Relaxed structures: Pd

Films of Pd with (111) faces were cut to different thicknesses. Each has the bulk's composition, and bare surfaces. The in-plane lattice was held at the bulk's, and all atoms relaxed.

The (111) surface of Pd (Fm-3m), 13.4 Å film, relaxed in PBEsol (VASP):
6
Lattice="2.7398 0 0 -1.3699 2.3727 0 0 0 24.1962" pbc="T T F"
Pd 0 1.582 6.513
Pd 1.37 0.791 8.757
Pd 0 0 10.983
Pd 0 1.582 13.213
Pd 1.37 0.791 15.439
Pd 0 0 17.683
